Tetragonal Na2AlBSe4 from first principles

Na2AlBSe4 was built from Ag2AlBSe4 (I-4) by replacing Ag by Na.

VASP relaxed the cell in HSE06, with PBE PAW potentials (B, Na_pv, Al, Se), a 520 eV cutoff, Gaussian smearing of 0.02 eV, 25% exact exchange screened at 0.2 1/Å, and energies, forces and stresses corrected to twice the k-points along each axis by r2SCAN's change. That geometry also served for WC+SOC (GPAW). A copy was also relaxed with r2SCAN (VASP) and the machine-learned potential SevenNet-l3i5.

Computing times, on virtual CPUs of a shared Intel Xeon server
Method | k-points | One run
HSE06 (VASP) | 3×3×3 | not given
r2SCAN (VASP) | 6×6×6 | not given
WC+SOC (GPAW) | 6×6×6 | 2.8 min on 2 CPUs
r2SCAN+D3(BJ) (GPAW) | 6×6×6 | 4.8 min on 2 CPUs
r2SCAN-L (VASP) | 6×6×6 | not given
PBE0 (VASP) | 3×3×3 | not given
SevenNet-l3i5 | n/a | under 1 s on 1 CPU
One run is the wall time to compute the 8-atom cell from scratch, at fixed geometry with those k-points, plus any analysis of its bands, orbitals and charges, which differs between methods. Semilocal runs correct the energies, forces and stresses of HSE06 (VASP) and PBE0 (VASP) for a coarse k-mesh, and a single run's time leaves them out.

The cell's proportions changed by 35% as it relaxed. The HSE06 k-mesh is coarse, which can put its gap about 0.05 eV off.

The crystal is tetragonal, I-4 (No. 82), with a = 6.444 Å, c = 8.852 Å. Its sites are B 2c (0, 1/2, 1/4); Al 2b (0, 0, 1/2); Se 8g (0.166, 0.281, 0.371); Na 2a (0, 0, 0), 2d (1/2, 0, 1/4). Na has 4 Se at 2.82 to 3.01 Å; Al has 4 Se at 2.39 Å; B has 4 Se at 2.07 Å.

Property | Method and value
Band gap (eV) | HSE06 gives 3.70, r2SCAN gives 3.35, WC+SOC gives 2.58
Formation energy (eV/atom) | HSE06 gives −0.873, r2SCAN gives −0.912, SevenNet-l3i5 gives −0.783
Volume per atom (Å³) | HSE06 gives 22.98, r2SCAN gives 22.88, SevenNet-l3i5 gives 24.04
Harmonic-mean electron mass (m_e) | HSE06 gives 0.233, r2SCAN gives 0.243
Harmonic-mean hole mass (m_e) | HSE06 gives 0.50, r2SCAN gives 0.53

In HSE06 the gap is direct; the valence edge is mainly Se p; the conduction edge is mainly Se s and Na s.

At 0 K, SevenNet-l3i5 finds almost no stiffness against one strain.